Relaxed structures: SmCoSb2

One point defect at a time was put into SmCoSb2: Co vacancy; Sb vacancy (4-fold site). The perfect cell has 32 atoms. Its lattice was held, and the atoms relaxed.

A neutral Co vacancy in SmCoSb2 (P4/nmm), 32-atom cell, spin-polarized, relaxed in PBEsol:
{"group": "I-4m2", "cell": {"a": 8.558, "c": 19.535}, "sites": [["Co", "2b", 0, 0, 0.5], ["Co", "4f", 0, 0.5, 0.0002], ["Co", "8g", 0.2417, 0.2417, 0.5], ["Sb", "2c", 0, 0.5, 0.25], ["Sb", "2d", 0, 0.5, 0.75], ["Sb", "4e", 0, 0, 0.2512], ["Sb", "8h", 0.2496, 0.2504, 0.25], ["Sb", "8i", 0, 0.2411, 0.0593], ["Sb", "8i", 0, 0.2494, 0.5703], ["Sm", "8i", 0, 0.2474, 0.878], ["Sm", "8i", 0, 0.2551, 0.379]]}
